Crystal record: Ca3Zn2O5 (R-3m)

This crystal was built from Mg3Zn2O5 (R-3m; itself made from MgO by substitution) by replacing Mg by Ca.

How was it computed?
The geometry is from PBEsol (420 eV cutoff) under symmetry constraints. Values from the machine-learned potential MACE-MPA-0 follow a separate relaxation.

Computing times, on virtual CPUs of a shared Intel Xeon (Granite Rapids) server
Method | k-points | One run
PBEsol | 11×11×11 | 77 s on 1 CPU
MACE-MPA-0 | n/a | under 1 s on 1 CPU
One run is the wall time to compute the 10-atom cell from scratch, at fixed geometry with those k-points, plus any analysis of its bands, orbitals and charges, which differs between methods.

What does the calculation predict?
Property | Method and value
Band gap (eV) | PBEsol gives 2.94
Formation energy (eV/atom) | PBEsol gives −2.334, MACE-MPA-0 gives −2.396
Volume per atom (Å³) | PBEsol gives 11.81, MACE-MPA-0 gives 12.42
Bulk modulus (GPa) | MACE-MPA-0 gives 128
Harmonic-mean electron mass (m_e) | PBEsol gives 0.352
Harmonic-mean hole mass (m_e) | PBEsol gives 0.87

In PBEsol the gap is direct.

What is known of its stability?
At 0 K, MACE-MPA-0 finds no imaginary vibration in a supercell of 40 atoms.

Where are the atoms?
data_Ca3Zn2O5
_symmetry_space_group_name_H-M 'R-3m'
_symmetry_Int_Tables_number 166
_cell_length_a 3.254
_cell_length_b 3.254
_cell_length_c 38.64
_cell_angle_alpha 90
_cell_angle_beta 90
_cell_angle_gamma 120
loop_
_atom_site_label
_atom_site_fract_x
_atom_site_fract_y
_atom_site_fract_z
O1 0 0 0.298
O2 0 0 0.095
O3 0 0 0.5
Ca1 0 0 0
Ca2 0 0 0.203
Zn1 0 0 0.3985

Ca has 6 O at 2.32 to 2.35 Å; Zn has 6 O at 2.20 Å.